Relaxed structures: Sc2Pd2Sn

One point defect at a time was put into Sc2Pd2Sn: Sc-on-Pd antisite; Sn vacancy. The perfect cell has 35 atoms. Its lattice was held, and the atoms relaxed.

Sc2Pd2Sn (R-3m), relaxed in r2SCAN+D3(BJ)-ATM:
{"group": "R-3m", "cell": {"a": 4.601, "c": 14.803}, "sites": [["Pd", "6c", 0, 0, 0.4072], ["Sc", "6c", 0, 0, 0.2164], ["Sn", "3a", 0, 0, 0]]}

A neutral Sc-on-Pd antisite in Sc2Pd2Sn (R-3m), 35-atom cell, relaxed in r2SCAN:
{"group": "R3", "cell": {"a": 12.221, "c": 14.865}, "sites": [["Pd", "3a", 0, 0, 0.5734], ["Pd", "9b", 0.0427, 0.8191, 0.2646], ["Pd", "9b", 0.0442, 0.8117, 0.0782], ["Pd", "9b", 0.139, 0.4248, 0.5927], ["Pd", "9b", 0.148, 0.4398, 0.4073], ["Sc", "3a", 0, 0, 0.2023], ["Sc", "3a", 0, 0, 0.4016], ["Sc", "3a", 0, 0, 0.785], ["Sc", "9b", 0.0494, 0.8101, 0.8872], ["Sc", "9b", 0.0537, 0.8007, 0.45], ["Sc", "9b", 0.1427, 0.4229, 0.2174], ["Sc", "9b", 0.1431, 0.4254, 0.7818], ["Sn", "3a", 0, 0, 0.9977], ["Sn", "9b", 0.0461, 0.81, 0.6638], ["Sn", "9b", 0.1384, 0.4234, 0.0034]]}

A neutral Sc-on-Pd antisite in Sc2Pd2Sn (R-3m), 35-atom cell, relaxed in PBEsol:
{"group": "R3", "cell": {"a": 12.103, "c": 14.743}, "sites": [["Pd", "3a", 0, 0, 0.4244], ["Pd", "9b", 0.0416, 0.2287, 0.2592], ["Pd", "9b", 0.0476, 0.2406, 0.0729], ["Pd", "9b", 0.1448, 0.7108, 0.5898], ["Pd", "9b", 0.1506, 0.71, 0.4027], ["Sc", "3a", 0, 0, 0.2141], ["Sc", "3a", 0, 0, 0.5971], ["Sc", "3a", 0, 0, 0.7969], ["Sc", "9b", 0.0501, 0.2402, 0.8828], ["Sc", "9b", 0.0522, 0.2434, 0.4504], ["Sc", "9b", 0.1346, 0.7196, 0.2158], ["Sc", "9b", 0.1434, 0.7157, 0.782], ["Sn", "3a", 0, 0, 0.0022], ["Sn", "9b", 0.0483, 0.2431, 0.6636], ["Sn", "9b", 0.1431, 0.7124, 0.0026]]}

A neutral Sc-on-Pd antisite in Sc2Pd2Sn (R-3m), 35-atom cell, relaxed in r2SCAN+D3(BJ)-ATM:
{"group": "R3", "cell": {"a": 12.172, "c": 14.803}, "sites": [["Pd", "3a", 0, 0, 0.4258], ["Pd", "9b", 0.0416, 0.2274, 0.2593], ["Pd", "9b", 0.0477, 0.2416, 0.0736], ["Pd", "9b", 0.1452, 0.7112, 0.5888], ["Pd", "9b", 0.1519, 0.7096, 0.4022], ["Sc", "3a", 0, 0, 0.2148], ["Sc", "3a", 0, 0, 0.5982], ["Sc", "3a", 0, 0, 0.7974], ["Sc", "9b", 0.051, 0.241, 0.8841], ["Sc", "9b", 0.0528, 0.2437, 0.4497], ["Sc", "9b", 0.1342, 0.7201, 0.2163], ["Sc", "9b", 0.1435, 0.7159, 0.7803], ["Sn", "3a", 0, 0, 0.0024], ["Sn", "9b", 0.0483, 0.2432, 0.6634], ["Sn", "9b", 0.1432, 0.7127, 0.0028]]}

A neutral Sn vacancy in Sc2Pd2Sn (R-3m), 35-atom cell, relaxed in r2SCAN:
{"group": "R-3", "cell": {"a": 12.221, "c": 14.865}, "sites": [["Pd", "6c", 0, 0, 0.4076], ["Pd", "18f", 0.0394, 0.8246, 0.0636], ["Pd", "18f", 0.0551, 0.8116, 0.2499], ["Sc", "6c", 0, 0, 0.2203], ["Sc", "18f", 0.0338, 0.7997, 0.4441], ["Sc", "18f", 0.045, 0.8065, 0.8812], ["Sn", "18f", 0.0466, 0.8076, 0.666]]}

A neutral Sn vacancy in Sc2Pd2Sn (R-3m), 35-atom cell, relaxed in PBEsol:
{"group": "R-3", "cell": {"a": 12.103, "c": 14.743}, "sites": [["Pd", "6c", 0, 0, 0.407], ["Pd", "18f", 0.0413, 0.2176, 0.0637], ["Pd", "18f", 0.0531, 0.2413, 0.2514], ["Sc", "6c", 0, 0, 0.217], ["Sc", "18f", 0.0355, 0.235, 0.4464], ["Sc", "18f", 0.046, 0.2387, 0.8803], ["Sn", "18f", 0.0467, 0.2387, 0.6659]]}

A neutral Sn vacancy in Sc2Pd2Sn (R-3m), 35-atom cell, relaxed in r2SCAN+D3(BJ)-ATM:
{"group": "R-3", "cell": {"a": 12.172, "c": 14.803}, "sites": [["Pd", "6c", 0, 0, 0.4073], ["Pd", "18f", 0.0393, 0.2141, 0.0636], ["Pd", "18f", 0.0553, 0.2433, 0.2502], ["Sc", "6c", 0, 0, 0.2189], ["Sc", "18f", 0.0335, 0.2341, 0.4448], ["Sc", "18f", 0.0452, 0.239, 0.8808], ["Sn", "18f", 0.0468, 0.239, 0.666]]}
